Relaxed structures: Co2Cu3

Films of Co2Cu3 with (001) faces were cut to different thicknesses. Each has the bulk's composition, and bare surfaces. Indices refer to the conventional cell of the ordered crystal (Immm). On the cubic axes of the simpler crystal in which Co and Cu aren't told apart, (001) is of the type {110}. The in-plane lattice was held at the bulk's, and all atoms relaxed.

Co2Cu3 (Immm), spin-polarized, relaxed in PBEsol (Quantum ESPRESSO):
{"group": "Immm", "cell": {"a": 2.445, "b": 3.667, "c": 12.238}, "sites": [["Co", "4i", 0, 0, 0.0951], ["Cu", "2c", 0, 0, 0.5], ["Cu", "4i", 0, 0, 0.3003]]}

The (001) surface of Co2Cu3 (Immm), 6.1 Å film, spin-polarized, relaxed in PBEsol (Quantum ESPRESSO):
5
Lattice="3.667 0 0 0 2.4449 0 0 0 17.8874" pbc="T T F"
Cu 0 0 6.542
Co 1.833 1.222 7.708
Cu 0 0 8.944
Co 1.833 1.222 10.179
Cu 0 0 11.346

The (001) surface of Co2Cu3 (Immm), 12.2 Å film, spin-polarized, relaxed in PBEsol (Quantum ESPRESSO):
10
Lattice="3.667 0 0 0 2.4449 0 0 0 24.0066" pbc="T T F"
Cu 0 0 6.541
Co 1.833 1.222 7.698
Cu 0 0 8.944
Co 1.833 1.222 10.106
Cu 0 0 11.382
Cu 1.833 1.222 12.624
Co 0 0 13.901
Cu 1.833 1.222 15.063
Co 0 0 16.309
Cu 1.833 1.222 17.465

The (001) surface of Co2Cu3 (Immm), 18.4 Å film, spin-polarized, relaxed in PBEsol (Quantum ESPRESSO):
15
Lattice="3.667 0 0 0 2.4449 0 0 0 30.1257" pbc="T T F"
Cu 0 0 6.527
Co 1.833 1.222 7.679
Cu 0 0 8.933
Co 1.833 1.222 10.092
Cu 0 0 11.376
Cu 1.833 1.222 12.614
Co 0 0 13.894
Cu 1.833 1.222 15.063
Co 0 0 16.231
Cu 1.833 1.222 17.512
Cu 0 0 18.749
Co 1.833 1.222 20.034
Cu 0 0 21.192
Co 1.833 1.222 22.446
Cu 0 0 23.599
